Relaxed structures: C3H6MoN2O6

In C3H6MoN2O6, every Mo atom was replaced by Cr or W. Each began in the structure of C3H6MoN2O6, and the atoms and the lattice relaxed within its symmetry.

C3H6CrN2O6 (P21/m), relaxed in rVV10:
{"group": "P2_1/m", "cell": {"a": 7.431, "b": 6.434, "c": 8.245, "beta": 111.49}, "sites": [["C", "2e", 0.1578, 0.25, 0.7138], ["C", "2e", 0.3592, 0.25, 0.7825], ["C", "2e", 0.4114, 0.25, 0.9641], ["Cr", "2e", 0.2032, 0.25, 0.2352], ["H", "2e", 0.0413, 0.75, 0.1528], ["H", "2e", 0.0541, 0.25, 0.5811], ["H", "2e", 0.4475, 0.75, 0.9324], ["H", "2e", 0.4566, 0.25, 0.7122], ["H", "4f", 0.3967, 0.6282, 0.5812], ["N", "2e", 0.0976, 0.25, 0.8495], ["N", "2e", 0.2504, 0.25, 0.0034], ["O", "2e", 0.0242, 0.75, 0.8669], ["O", "2e", 0.4551, 0.75, 0.6534], ["O", "4f", 0.2376, 0.0417, 0.4018], ["O", "4f", 0.2652, 0.5289, 0.2477]]}

C3H6WN2O6 (P21/m), relaxed in rVV10:
{"group": "P2_1/m", "cell": {"a": 7.205, "b": 6.749, "c": 8.46, "beta": 113.22}, "sites": [["C", "2e", 0.1761, 0.25, 0.7318], ["C", "2e", 0.3866, 0.25, 0.8092], ["C", "2e", 0.4349, 0.25, 0.9862], ["H", "2e", 0.0406, 0.75, 0.1538], ["H", "2e", 0.0713, 0.25, 0.5984], ["H", "2e", 0.4189, 0.75, 0.9075], ["H", "2e", 0.4913, 0.25, 0.7463], ["H", "4f", 0.3812, 0.6318, 0.5695], ["N", "2e", 0.1068, 0.25, 0.8578], ["N", "2e", 0.2627, 0.25, 0.0155], ["O", "2e", 0.0559, 0.75, 0.8815], ["O", "2e", 0.4498, 0.75, 0.6364], ["O", "4f", 0.2246, 0.0407, 0.4155], ["O", "4f", 0.2666, 0.5352, 0.2653], ["W", "2e", 0.2003, 0.25, 0.2454]]}
